Cu2HOCl (P4mm)

This crystal was built from Li2HOCl (P4mm) by replacing Li by Cu.

How was it computed?
r2SCAN+D3(BJ): meta-GGA DFT (our DFT code), gave the structure
G0W0@HSE06: many-body GW (VASP), at the r2SCAN+D3(BJ) geometry
rVV10: plane-wave DFT (VASP), relaxed for itself

Computing times, on virtual CPUs of a shared AMD EPYC server
Method | k-points | One run
r2SCAN+D3(BJ) (our DFT code) | 7×7×7 | 24 s on 1 CPU
r2SCAN+D3(BJ) (VASP) | 7×7×7 | not given
rVV10 (VASP) | 7×7×7 | not given
MS1 (VASP) | 7×7×7 | not given
SCAN (GPAW) | 7×7×7 | not given
PBE0 (our DFT code) | 4×4×4 | 30 s on 1 CPU
HSE06+D3(BJ) (our DFT code) | 4×4×4 | 33 s on 1 CPU
G0W0@HSE06 (VASP) | 4×4×4 | not given
evGW0@r2SCAN (VASP) | 4×4×4 | not given
RPA@r2SCAN (VASP) | n/a | not given
One run is the wall time to compute the 5-atom cell from scratch, at fixed geometry with those k-points, plus any analysis of its bands, orbitals and charges, which differs between methods. Semilocal runs correct the energies, forces and stresses of HSE06+D3(BJ) (our DFT code) for a coarse k-mesh, and a single run's time leaves them out. The RPA's time for a cell covers about twenty starts of its program, on the primitive cell and several k-meshes, which count as one run.

A machine-learned potential finds that this structure, once disturbed, distorts and gains at least 86 meV per atom. The G0W0@HSE06 gap is rough, as its basis and k-mesh aren't fully converged.

Where are the atoms?
The crystal is tetragonal (P4mm). Its primitive cell in fractional coordinates:
a, b, c = 3.803, 3.803, 4.405 Å; α, β, γ = 90°, 90°, 90°
H 0 0 0.3655
Cu 0.5 0 0.9959
Cu 0 0.5 0.9959
O 0 0 0.1459
Cl 0.5 0.5 0.6163

Cu has 2 Cl at 2.53 and 2 O at 2.01 Å.

What does the calculation predict?
Property | r2SCAN+D3(BJ) | G0W0@HSE06 | rVV10
Band gap (eV) | 0.46 | 2.12 | 0.16
Formation energy (eV/atom) | −0.506 | n/a | −0.521
Volume per atom (Å³) | 12.74 | n/a | 13.67
Harmonic-mean electron mass (m_e) | 0.451 | n/a | n/a
Highest TO phonon at Γ (cm⁻¹) | 3701 | n/a | 3543

In r2SCAN+D3(BJ) the gap is indirect; the valence edge is mainly Cu d; the conduction edge is mainly Cu s and Cu d. The self-consistent evGW0@r2SCAN in the program VASP gives a band gap of 1.60 eV. The cohesive energies that follow leave out zero-point motion and spin-orbit coupling. Auxiliary-field quantum Monte Carlo (AFQMC, in our DFT code with VASP) gives a cohesive energy of 3.35 ± 0.09 eV/atom at the r2SCAN+D3(BJ) geometry, while PBEsol gives 3.51, r2SCAN gives 3.35, Hartree-Fock gives 1.91 and the RPA on Hartree-Fock's orbitals gives 2.93.

What is known of its stability?
At 0 K, r2SCAN+D3(BJ) finds it unstable, with imaginary vibration at the zone centre (down to 43i cm⁻¹). The RPA's numerical error is about 5 meV per atom in a crystal with a clear gap and 15 in one without, or at times three times that, so it doesn't resolve smaller differences. In RPA@r2SCAN (VASP), at the r2SCAN+D3(BJ) geometry, this crystal's formation energy from the elements is −0.580 eV/atom.